IrAlCl6 (C2/m)

This crystal was modelled from CoAlCl6 (C2) by rearranging the Al and Co atoms into a pattern of space group C2/m, then replacing Co by Ir.

VASP relaxed the cell in r2SCAN+rVV10, with PBE PAW potentials (Al, Cl, Ir), a 500 eV cutoff, Gaussian smearing of 0.1 eV. That geometry also served for the hybrid HSE06 (VASP) and MGGAC (VASP). A copy was also relaxed with rev-vdW-DF2 (VASP).

Computing times, on virtual CPUs of a shared Intel Xeon server
Method | k-points | One run
r2SCAN+rVV10 (VASP) | 6×4×4 | 6.6 min on 16 CPUs
rev-vdW-DF2 (VASP) | 6×4×4 | 2.7 min on 12 CPUs
MGGAC (VASP) | 6×4×4 | 4.4 min on 6 CPUs
HSE06 (VASP) | 3×3×3 | 15 min on 16 CPUs
HSE06+BSE (VASP) | 5×3×3 | 47 min on 16 CPUs
One run is the wall time to compute the 16-atom cell from scratch, at fixed geometry with those k-points, plus any analysis of its bands, orbitals and charges, which differs between methods. The time of a method with +BSE in its name includes its semilocal bands and screening, but not the run whose gap it borrows.

Spin-orbit coupling is left out of the properties listed below, though the crystal holds Ir. MGGAC is a meta-GGA whose exchange comes from a model hole and depends on the kinetic energy density alone.

The crystal is monoclinic, C2/m (No. 12), with a = 11.619 Å, b = 10.332 Å, c = 5.964 Å, β = 100.5°. Its sites are Al 4h (0, 0.1650, 1/2); Ir 4g (0, 0.3314, 0); Cl 4i (0.3862, 0, 0.113), 4i (0.1182, 0, 0.404), 8j (0.3856, 0.3266, 0.139), 8j (0.1151, 0.3216, 0.367). Al has 6 Cl at 2.32 to 2.33 Å; Ir has 6 Cl at 2.35 to 2.36 Å.

Property | r2SCAN+rVV10 | HSE06 | rev-vdW-DF2 | MGGAC
Band gap (eV) | 2.39 | 3.65 | 1.98 | 3.05
Formation energy (eV/atom) | −1.303 | n/a | −1.180 | n/a
Volume per atom (Å³) | 22.00 | n/a | 22.16 | n/a

In r2SCAN+rVV10 the gap is indirect; the valence edge is mainly Ir d and Cl p; the conduction edge is mainly Ir d and Cl p. Excitons were added by the Bethe-Salpeter equation (HSE06+BSE, in VASP), on r2SCAN bands moved rigidly to the gap of HSE06. In tests, such excitons' binding energies lay 10 to 90% above those of published calculations. The ions are held still. In a polar crystal their screening weakens the real binding, at times severalfold if it is well under 1 eV. In HSE06+BSE, the lowest direct exciton's binding energy is 2.27 eV. The binding energy counts from the smallest direct gap, and that exciton is dark or weak.